Relaxed structures: ZnO

Biaxial strain was applied to ZnO in the (001) plane. Positive strain is tensile. The atoms and the rest of the lattice relaxed, so that the only stress is the imposed one.

ZnO (P42/mnm), relaxed in revPBE+D3(BJ) (our DFT code):
{"group": "P4_2/mnm", "cell": {"a": 5.543, "c": 3.289}, "sites": [["O", "4f", 0.183, 0.817, 0.5], ["Zn", "4g", 0.1827, 0.1827, 0.5]]}

ZnO (P42/mnm), +1% biaxial strain in the (001) plane, relaxed in PBEsol (VASP):
{"group": "P4_2/mnm", "cell": {"a": 5.583, "c": 3.215}, "sites": [["O", "4f", 0.1802, 0.8198, 0.5], ["Zn", "4g", 0.1807, 0.1807, 0.5]]}

ZnO (P42/mnm), +1% biaxial strain in the (001) plane, relaxed in r2SCAN (our DFT code):
{"group": "P4_2/mnm", "cell": {"a": 5.568, "c": 3.215}, "sites": [["O", "4f", 0.1809, 0.8191, 0.5], ["Zn", "4g", 0.1805, 0.1805, 0.5]]}

ZnO (P42/mnm), +1% biaxial strain in the (001) plane, relaxed in vdW-DF-cx (SIESTA):
{"group": "P4_2/mnm", "cell": {"a": 5.585, "c": 3.252}, "sites": [["O", "4f", 0.1797, 0.8203, 0.5], ["Zn", "4g", 0.1831, 0.1831, 0.5]]}

ZnO (P42/mnm), +2% biaxial strain in the (001) plane, relaxed in PBEsol (VASP):
{"group": "P4_2/mnm", "cell": {"a": 5.638, "c": 3.182}, "sites": [["O", "4f", 0.1786, 0.8214, 0.5], ["Zn", "4g", 0.1796, 0.1796, 0.5]]}

ZnO (P42/mnm), +2% biaxial strain in the (001) plane, relaxed in r2SCAN (our DFT code):
{"group": "P4_2/mnm", "cell": {"a": 5.624, "c": 3.182}, "sites": [["O", "4f", 0.1793, 0.8207, 0.5], ["Zn", "4g", 0.1793, 0.1793, 0.5]]}

ZnO (P42/mnm), +2% biaxial strain in the (001) plane, relaxed in vdW-DF-cx (SIESTA):
{"group": "P4_2/mnm", "cell": {"a": 5.64, "c": 3.223}, "sites": [["O", "4f", 0.1782, 0.8218, 0.5], ["Zn", "4g", 0.1819, 0.1819, 0.5]]}

ZnO (P42/mnm), +3% biaxial strain in the (001) plane, relaxed in PBEsol (VASP):
{"group": "P4_2/mnm", "cell": {"a": 5.693, "c": 3.151}, "sites": [["O", "4f", 0.1771, 0.8229, 0.5], ["Zn", "4g", 0.1785, 0.1785, 0.5]]}

ZnO (P42/mnm), +3% biaxial strain in the (001) plane, relaxed in revPBE+D3(BJ) (our DFT code):
{"group": "P4_2/mnm", "cell": {"a": 5.71, "c": 3.192}, "sites": [["O", "4f", 0.1782, 0.8218, 0.5], ["Zn", "4g", 0.1792, 0.1792, 0.5]]}

ZnO (P42/mnm), +3% biaxial strain in the (001) plane, relaxed in r2SCAN (our DFT code):
{"group": "P4_2/mnm", "cell": {"a": 5.679, "c": 3.151}, "sites": [["O", "4f", 0.1779, 0.8221, 0.5], ["Zn", "4g", 0.1782, 0.1782, 0.5]]}

ZnO (P42/mnm), +3% biaxial strain in the (001) plane, relaxed in vdW-DF-cx (SIESTA):
{"group": "P4_2/mnm", "cell": {"a": 5.695, "c": 3.188}, "sites": [["O", "4f", 0.1769, 0.8231, 0.5], ["Zn", "4g", 0.1803, 0.1803, 0.5]]}

ZnO (P42/mnm), +3% biaxial strain in the (001) plane, other dimensions held, relaxed in PBEsol (VASP):
{"group": "P4_2/mnm", "cell": {"a": 5.693, "c": 3.249}, "sites": [["O", "4f", 0.1794, 0.8206, 0.5], ["Zn", "4g", 0.18, 0.18, 0.5]]}

ZnO (P42/mnm), +3% biaxial strain in the (001) plane, other dimensions held, relaxed in r2SCAN (our DFT code):
{"group": "P4_2/mnm", "cell": {"a": 5.679, "c": 3.249}, "sites": [["O", "4f", 0.1801, 0.8199, 0.5], ["Zn", "4g", 0.1798, 0.1798, 0.5]]}

ZnO (P42/mnm), +3% biaxial strain in the (001) plane, other dimensions held, relaxed in vdW-DF-cx (SIESTA):
{"group": "P4_2/mnm", "cell": {"a": 5.695, "c": 3.291}, "sites": [["O", "4f", 0.1792, 0.8208, 0.5], ["Zn", "4g", 0.1819, 0.1819, 0.5]]}
